Relaxed structures: Pb4Sn2S3Se3

In Pb4Sn2S3Se3, every Pb atom was replaced by Mg, Zn, Ge or Cd. Each began in the structure of Pb4Sn2S3Se3, and the atoms and the lattice relaxed within its symmetry.

Pb4Sn2S3Se3 (Cm), relaxed in PBEsol:
{"group": "Cm", "cell": {"a": 21.902, "b": 4.207, "c": 7.288, "beta": 109.07}, "sites": [["Pb", "2a", 0.0023, 0.5, 0.507], ["Pb", "2a", 0.1648, 0, 0.8409], ["Pb", "2a", 0.3305, 0, 0.6846], ["Pb", "2a", 0.4997, 0.5, 0.001], ["S", "2a", 0.0814, 0.5, 0.912], ["S", "2a", 0.2438, 0.5, 0.7334], ["S", "2a", 0.4164, 0, 0.0845], ["Se", "2a", 0.0864, 0, 0.4085], ["Se", "2a", 0.2538, 0, 0.2492], ["Se", "2a", 0.4118, 0.5, 0.5679], ["Sn", "2a", 0.172, 0.5, 0.345], ["Sn", "2a", 0.3371, 0.5, 0.166]]}

Pb4Sn2S3Se3 (Cm), relaxed in r2SCAN:
{"group": "Cm", "cell": {"a": 22.219, "b": 4.258, "c": 7.469, "beta": 109.22}, "sites": [["Pb", "2a", 0.0023, 0.5, 0.5094], ["Pb", "2a", 0.1626, 0, 0.8459], ["Pb", "2a", 0.3304, 0, 0.6912], ["Pb", "2a", 0.4983, 0.5, 0.008], ["S", "2a", 0.0805, 0.5, 0.8926], ["S", "2a", 0.2425, 0.5, 0.7187], ["S", "2a", 0.4191, 0, 0.0749], ["Se", "2a", 0.0874, 0, 0.4069], ["Se", "2a", 0.256, 0, 0.2474], ["Se", "2a", 0.4118, 0.5, 0.5643], ["Sn", "2a", 0.1725, 0.5, 0.3576], ["Sn", "2a", 0.3365, 0.5, 0.1831]]}

Pb4Sn2S3Se3 (Cm), relaxed in r2SCANh+SOC:
{"group": "Cm", "cell": {"a": 22.122, "b": 4.231, "c": 7.588, "beta": 109.31}, "sites": [["Pb", "2a", 0.0037, 0, 0.0201], ["Pb", "2a", 0.1707, 0.5, 0.0337], ["Pb", "2a", 0.3387, 0.5, 0.5259], ["Pb", "2a", 0.499, 0, 0.5123], ["S", "2a", 0.0795, 0.5, 0.2281], ["S", "2a", 0.2554, 0, 0.2262], ["S", "2a", 0.4175, 0, 0.7235], ["Se", "2a", 0.0864, 0, 0.7346], ["Se", "2a", 0.2428, 0.5, 0.7301], ["Se", "2a", 0.411, 0.5, 0.228], ["Sn", "2a", 0.1657, 0, 0.5177], ["Sn", "2a", 0.3295, 0, 0.0198]]}

Mg4Sn2S3Se3 (Cm), relaxed in HSE06:
{"group": "Cm", "cell": {"a": 20.353, "b": 3.919, "c": 6.892, "beta": 109.57}, "sites": [["Mg", "2a", 0.0033, 0, 0.0094], ["Mg", "2a", 0.1607, 0, 0.4904], ["Mg", "2a", 0.3336, 0, 0.9769], ["Mg", "2a", 0.4976, 0, 0.4763], ["S", "2a", 0.0819, 0.5, 0.2668], ["S", "2a", 0.2504, 0.5, 0.7559], ["S", "2a", 0.4276, 0, 0.7922], ["Se", "2a", 0.0716, 0, 0.716], ["Se", "2a", 0.2505, 0, 0.2629], ["Se", "2a", 0.4165, 0.5, 0.2309], ["Sn", "2a", 0.1649, 0.5, 0.9945], ["Sn", "2a", 0.3413, 0.5, 0.5278]]}

Cd4Sn2S3Se3 (Cm), relaxed in r2SCAN:
{"group": "Cm", "cell": {"a": 20.784, "b": 4.036, "c": 6.97, "beta": 109.26}, "sites": [["Cd", "2a", 0.0032, 0, 0.0087], ["Cd", "2a", 0.1633, 0, 0.494], ["Cd", "2a", 0.3315, 0, 0.9799], ["Cd", "2a", 0.4968, 0, 0.4856], ["S", "2a", 0.083, 0.5, 0.2561], ["S", "2a", 0.2507, 0.5, 0.7533], ["S", "2a", 0.4232, 0, 0.7708], ["Se", "2a", 0.0763, 0, 0.7275], ["Se", "2a", 0.2506, 0, 0.2597], ["Se", "2a", 0.4166, 0.5, 0.2351], ["Sn", "2a", 0.1652, 0.5, 0.0015], ["Sn", "2a", 0.3396, 0.5, 0.5278]]}

Cd4Sn2S3Se3 (Cm), held on the lattice of Pb4Sn2S3Se3, relaxed in PBEsol:
{"group": "Cm", "cell": {"a": 21.893, "b": 4.205, "c": 7.289, "beta": 109.11}, "sites": [["Cd", "2a", 0.0063, 0.5, 0.551], ["Cd", "2a", 0.1396, 0, 0.8821], ["Cd", "2a", 0.3405, 0, 0.699], ["Cd", "2a", 0.4793, 0.5, 0.9502], ["S", "2a", 0.0714, 0.5, 0.9248], ["S", "2a", 0.2726, 0.5, 0.7087], ["S", "2a", 0.4246, 0, 0.0463], ["Se", "2a", 0.0971, 0, 0.4938], ["Se", "2a", 0.2458, 0, 0.1892], ["Se", "2a", 0.4232, 0.5, 0.5507], ["Sn", "2a", 0.1716, 0.5, 0.3798], ["Sn", "2a", 0.3279, 0.5, 0.1244]]}

Cd4Sn2S3Se3 (Cm), held on the lattice of Pb4Sn2S3Se3, relaxed in HSE06:
{"group": "Cm", "cell": {"a": 22.225, "b": 4.253, "c": 7.483, "beta": 109.49}, "sites": [["Cd", "2a", 0.0122, 0.5, 0.5634], ["Cd", "2a", 0.145, 0, 0.898], ["Cd", "2a", 0.3218, 0, 0.729], ["Cd", "2a", 0.4659, 0.5, 0.8999], ["S", "2a", 0.0793, 0.5, 0.9165], ["S", "2a", 0.261, 0.5, 0.7119], ["S", "2a", 0.4238, 0, 0.0046], ["Se", "2a", 0.1077, 0, 0.5117], ["Se", "2a", 0.2533, 0, 0.2071], ["Se", "2a", 0.4331, 0.5, 0.5196], ["Sn", "2a", 0.1678, 0.5, 0.386], ["Sn", "2a", 0.329, 0.5, 0.1522]]}
